C20H10N4Se2 (P-1)

This crystal was derived from C20H10N4O2 (P-1) by replacing O by Se.

We optimised the atoms and lattice with plane-wave rVV10 in our DFT code, keeping the symmetry.

Computing times, on virtual CPUs of a shared AMD EPYC server
Method | k-points | One run
rVV10 (our DFT code) | 9×5×2 | 2.2 min on 1 CPU
r2SCAN+D3(BJ) (VASP) | 9×5×2 | not given
HSE06+D3(BJ) (our DFT code) | 9×5×2 | 3.9 min on 8 CPUs
One run is the wall time to compute the 36-atom cell from scratch, at fixed geometry with those k-points, plus any analysis of its bands, orbitals and charges, which differs between methods.

An atom moved by 1.2 Å as the cell relaxed, so its bonds may not be those that it was built with. The cell's proportions changed by 82% as it relaxed. The formation energy's elemental references include diamond-cubic C. The density of states is a broadened average over interpolated bands, and can be 20% or more from the value at the Fermi level itself.

Triclinic, P-1 (No. 2), with a = 3.595 Å, b = 7.915 Å, c = 14.355 Å, α = 100.4°, β = 93.6°, γ = 98.7°
H 2i (0.399, 0.388, 0.0715), 2i (0.580, 0.088, 0.7877), 2i (0.216, 0.719, 0.5269), 2i (0.381, 0.478, 0.6064), 2i (0.349, 0.457, 0.2275)
C 2i (0.104, 0.198, 0.9566), 2i (0.224, 0.138, 0.1066), 2i (0.039, 0.981, 0.0467), 2i (0.369, 0.179, 0.2062), 2i (0.459, 0.045, 0.2513), 2i (0.608, 0.083, 0.3467), 2i (0.667, 0.255, 0.3992), 2i (0.575, 0.388, 0.3546), 2i (0.427, 0.351, 0.2595), 2i (0.300, 0.059, 0.6117)
N 2i (0.253, 0.262, 0.0503), 2i (0.225, 0.176, 0.5806)
Se 2i (0.130, 0.339, 0.8667)

In rVV10 it is unstable against its elements.

Formation energy (eV/atom): rVV10 gives 0.039
Volume per atom (Å³): rVV10 gives 10.98
Density of states within 0.4 eV of E_F (states/eV per atom): rVV10 gives 0.06

It has no band gap in rVV10, and the states at the Fermi level are mainly C p and Se p. It has none in HSE06+D3(BJ) either.